Relaxed structures: MoSeS

Sheets with different numbers of (100) layers were taken from layered MoSeS, stacked as in the bulk. Indices refer to the conventional cell of the ordered crystal (C2/m). On the hexagonal axes of the simpler crystal in which S and Se aren't told apart, (100) is of the type {0001}. Each sheet stands free in vacuum, and its atoms and in-plane lattice relaxed.

MoSeS (C2/m), relaxed in r2SCAN+D3(BJ) (VASP):
{"group": "C2/m", "cell": {"a": 26.037, "b": 3.235, "c": 5.591, "beta": 101.27}, "sites": [["Mo", "4i", 0.1246, 0.5, 0.9586], ["Mo", "4i", 0.1247, 0, 0.4593], ["S", "4i", 0.0657, 0.5, 0.2382], ["S", "4i", 0.1839, 0, 0.8463], ["Se", "4i", 0.0578, 0, 0.7323], ["Se", "4i", 0.1914, 0.5, 0.3527]]}

A sheet of MoSeS (C2/m), 1 layer, relaxed in r2SCAN+D3(BJ) (VASP):
6
Lattice="3.2365 0 0 0 5.5946 0 0 0 16.4366" pbc="T T F"
Se 0 3.796 6.512
S 1.618 0.999 6.715
Mo 0 1.931 8.224
Mo 1.618 4.728 8.219
S 0 3.796 9.728
Se 1.618 0.999 9.932

A sheet of MoSeS (C2/m), 2 layers, relaxed in r2SCAN+D3(BJ) (VASP):
12
Lattice="3.2352 0 0 0 5.5928 0 0 0 22.7008" pbc="T T F"
Se 0 3.793 6.424
S 1.618 0.997 6.627
Mo 0 1.93 8.137
Mo 1.618 4.724 8.13
S 0 3.795 9.644
Se 1.618 0.994 9.839
Se 0 2.051 12.862
S 1.618 4.842 13.057
Mo 1.618 1.115 14.564
Mo 0 3.914 14.571
S 0 2.048 16.073
Se 1.618 4.845 16.277
